Relaxed structures: LuNi2B2C

The amount of Al in LuNi2B2C was varied, by putting it in place of one Ni atom in cells of 30 and 12 atoms. In each cell the atoms and the lattice relaxed.

LuNi2B2C (I4/mmm), relaxed in RPBE (GPAW):
{"group": "I4/mmm", "cell": {"a": 3.494, "c": 10.647}, "sites": [["B", "4e", 0, 0, 0.3593], ["C", "2b", 0, 0, 0.5], ["Lu", "2a", 0, 0, 0], ["Ni", "4d", 0, 0.5, 0.25]]}

LuNi2B2C (I4/mmm), relaxed in rSCAN (VASP):
{"group": "I4/mmm", "cell": {"a": 3.443, "c": 10.523}, "sites": [["B", "4e", 0, 0, 0.359], ["C", "2b", 0, 0, 0.5], ["Lu", "2a", 0, 0, 0], ["Ni", "4d", 0, 0.5, 0.25]]}

Al substituting for Ni in LuNi2B2C (I4/mmm), 10% Al, relaxed in PBEsol (VASP):
{"group": "I-4", "cell": {"a": 7.669, "c": 10.658}, "sites": [["Al", "2d", 0, 0.5, 0.75], ["B", "4e", 0, 0, 0.3601], ["B", "8g", 0.1024, 0.7031, 0.1465], ["B", "8g", 0.1045, 0.7086, 0.8686], ["C", "2b", 0, 0, 0.5], ["C", "8g", 0.1, 0.7012, 0.007], ["Lu", "2a", 0, 0, 0], ["Lu", "8g", 0.1001, 0.701, 0.4961], ["Ni", "2c", 0, 0.5, 0.25], ["Ni", "8g", 0.0979, 0.2032, 0.7475], ["Ni", "8g", 0.1004, 0.1981, 0.2493]]}

Al substituting for Ni in LuNi2B2C (I4/mmm), 10% Al, relaxed in PBE (CP2K):
{"group": "I-4", "cell": {"a": 7.757, "c": 10.75}, "sites": [["Al", "2d", 0, 0.5, 0.75], ["B", "4e", 0, 0, 0.3615], ["B", "8g", 0.1027, 0.7033, 0.1448], ["B", "8g", 0.1038, 0.7071, 0.8694], ["C", "2b", 0, 0, 0.5], ["C", "8g", 0.1, 0.701, 0.0066], ["Lu", "2a", 0, 0, 0], ["Lu", "8g", 0.1001, 0.7011, 0.496], ["Ni", "2c", 0, 0.5, 0.25], ["Ni", "8g", 0.0979, 0.2034, 0.7476], ["Ni", "8g", 0.1002, 0.1981, 0.2493]]}

Al substituting for Ni in LuNi2B2C (I4/mmm), 25% Al, relaxed in PBEsol (VASP):
12
Lattice="3.4199 3.4199 0 3.4246 -3.4246 0 -1.71 -1.71 -5.4795" pbc="T T T"
B 3.325 -3.423 -4.007
B 3.522 -0.004 -4.007
Ni 1.713 -3.423 -2.74
Ni 0.001 -1.711 -2.74
Ni 3.423 -1.713 -2.74
Al 1.711 -0.001 -2.74
B 1.714 -1.812 -1.473
B 5.133 -1.615 -1.473
C 1.725 -1.725 0
C 5.122 -1.702 0
Lu 0.006 -0.006 0
Lu 3.416 0.004 0

Al substituting for Ni in LuNi2B2C (I4/mmm), 25% Al, relaxed in RPBE (GPAW):
12
Lattice="3.4857 3.4857 0 3.4915 -3.4915 0 -1.7429 -1.7429 -5.543" pbc="T T T"
B 3.401 -3.489 -4.061
B 3.58 -0.006 -4.061
Ni 1.747 -3.49 -2.771
Ni 0.001 -1.744 -2.771
Ni 3.49 -1.747 -2.771
Al 1.744 -0.001 -2.771
B 1.749 -1.837 -1.482
B 5.231 -1.658 -1.482
C 1.756 -1.756 0
C 5.224 -1.738 0
Lu 0.006 -0.006 0
Lu 3.483 0.003 0

Al substituting for Ni in LuNi2B2C (I4/mmm), 25% Al, relaxed in rSCAN (VASP):
12
Lattice="3.4364 3.4364 0 3.4418 -3.4418 0 -1.7182 -1.7182 -5.484" pbc="T T T"
B 3.354 -3.439 -4.018
B 3.527 -0.006 -4.018
Ni 1.722 -3.44 -2.742
Ni 0.001 -1.72 -2.742
Ni 3.44 -1.722 -2.742
Al 1.72 -0.001 -2.742
B 1.724 -1.809 -1.466
B 5.157 -1.635 -1.466
C 1.732 -1.732 0
C 5.149 -1.712 0
Lu 0.007 -0.007 0
Lu 3.433 0.004 0

Al substituting for Ni in LuNi2B2C (I4/mmm), 25% Al, relaxed in PBE (CP2K):
12
Lattice="3.4593 3.4593 0 3.465 -3.465 0 -1.7296 -1.7296 -5.508" pbc="T T T"
B 3.376 -3.461 -4.034
B 3.551 -0.007 -4.034
Ni 1.734 -3.464 -2.754
Ni 0.001 -1.731 -2.754
Ni 3.464 -1.734 -2.754
Al 1.731 -0.001 -2.754
B 1.737 -1.821 -1.474
B 5.19 -1.646 -1.474
C 1.747 -1.747 0
C 5.18 -1.721 0
Lu 0.014 -0.014 0
Lu 3.448 0.011 0
